Relaxed structures: Ta3NbN4

In Ta3NbN4, every N atom was replaced by C or P. Each began in the structure of Ta3NbN4, and the atoms and the lattice relaxed within its symmetry.

Ta3NbN4 (P3m1), unstable to distortion according to a learned potential, relaxed in PBE (VASP):
{"group": "P3m1", "cell": {"a": 3.161, "c": 12.175}, "sites": [["N", "1a", 0, 0, 0.3215], ["N", "1a", 0, 0, 0.8221], ["N", "1b", "1/3", "2/3", 0.0733], ["N", "1b", "1/3", "2/3", 0.5727], ["Nb", "1a", 0, 0, 0.4852], ["Ta", "1a", 0, 0, 0.9848], ["Ta", "1b", "1/3", "2/3", 0.2361], ["Ta", "1b", "1/3", "2/3", 0.7345]]}

Ta3NbC4 (P-6m2), relaxed in PBE (VASP):
{"group": "P-6m2", "cell": {"a": 3.724, "c": 8.806}, "sites": [["C", "1c", "1/3", "2/3", 0], ["C", "1d", "1/3", "2/3", 0.5], ["C", "2g", 0, 0, 0.2491], ["Nb", "1b", 0, 0, 0.5], ["Ta", "1a", 0, 0, 0], ["Ta", "2h", "1/3", "2/3", 0.2508]]}

Ta3NbP4 (P3m1), unstable to distortion according to a learned potential, relaxed in PBE (VASP):
{"group": "P3m1", "cell": {"a": 3.415, "c": 15.442}, "sites": [["Nb", "1a", 0, 0, 0.4823], ["P", "1a", 0, 0, 0.3253], ["P", "1a", 0, 0, 0.8253], ["P", "1b", "1/3", "2/3", 0.0755], ["P", "1b", "1/3", "2/3", 0.5756], ["Ta", "1a", 0, 0, 0.9819], ["Ta", "1b", "1/3", "2/3", 0.2323], ["Ta", "1b", "1/3", "2/3", 0.7318]]}

Ta3NbC4 (P3m1), held on the lattice of Ta3NbN4, relaxed in r2SCAN (VASP):
{"group": "P3m1", "cell": {"a": 3.148, "c": 12.15}, "sites": [["C", "1a", 0, 0, 0.3165], ["C", "1a", 0, 0, 0.8171], ["C", "1b", "1/3", "2/3", 0.0664], ["C", "1b", "1/3", "2/3", 0.5683], ["Nb", "1a", 0, 0, 0.4899], ["Ta", "1a", 0, 0, 0.9908], ["Ta", "1b", "1/3", "2/3", 0.2409], ["Ta", "1b", "1/3", "2/3", 0.7402]]}

Ta3NbC4 (P3m1), held on the lattice of Ta3NbN4, relaxed in PBE (VASP):
{"group": "P3m1", "cell": {"a": 3.161, "c": 12.174}, "sites": [["C", "1a", 0, 0, 0.3168], ["C", "1a", 0, 0, 0.8172], ["C", "1b", "1/3", "2/3", 0.0667], ["C", "1b", "1/3", "2/3", 0.568], ["Nb", "1a", 0, 0, 0.4899], ["Ta", "1a", 0, 0, 0.9906], ["Ta", "1b", "1/3", "2/3", 0.2409], ["Ta", "1b", "1/3", "2/3", 0.7399]]}
